Trigonal AgCuBr2 from first principles

The starting structure is that of CuI (F-43m), with half of the Cu replaced by Ag and I replaced by Br in one ordered arrangement.

How was it computed?
PBE: plane-wave DFT (GPAW), gave the structure
HSEsol: hybrid DFT (VASP), at the PBE geometry
PET-OMat-S: machine-learned potential, relaxed for itself

Computing times, on virtual CPUs of a shared server
Method | k-points | One run
PBE (GPAW) | 8×8×8 | 3.8 min on 2 CPUs
HSEsol (VASP) | 4×4×4 | not given
PET-OMat-S | n/a | under 1 s on 1 CPU
One run is the wall time to compute the 4-atom cell from scratch, at fixed geometry with those k-points, plus any analysis of its bands, orbitals and charges, which differs between methods.

The formation energy's elemental references include the Br2 molecule.

What does the calculation predict?
Property | Method and value
Band gap (eV) | PBE gives 0.37, HSEsol gives 1.89
Formation energy (eV/atom) | PBE gives −0.356, PET-OMat-S gives −0.392
Volume per atom (Å³) | PBE gives 27.19, PET-OMat-S gives 26.78
Bulk modulus (GPa) | PET-OMat-S gives 34
Harmonic-mean electron mass (m_e) | PBE gives 0.141
Harmonic-mean hole mass (m_e) | PBE gives 0.52

In PBE the gap is direct; the valence edge is mainly Cu d and Br p; the conduction edge is mainly Br s, Ag s and Cu s. Local-orbital PBE in the program SIESTA disagrees on the harmonic-mean hole mass, giving 0.73 m_e.

What is known of its stability?
At 0 K, PBE in the program VASP finds no imaginary vibration at the zone centre.

Where are the atoms?
{"space_group": "R3m (No. 160, hexagonal axes)", "abc_angstrom": [4.189, 4.189, 21.474], "angles": [90, 90, 120], "sites": [["Cu", "3a", 0, 0, 0.874], ["Br", "3a", 0, 0, 0.9891], ["Br", "3a", 0, 0, 0.506], ["Ag", "3a", 0, 0, 0.3809]]}

Cu has 4 Br at 2.47 to 2.53 Å; Ag has 4 Br at 2.69 to 2.72 Å.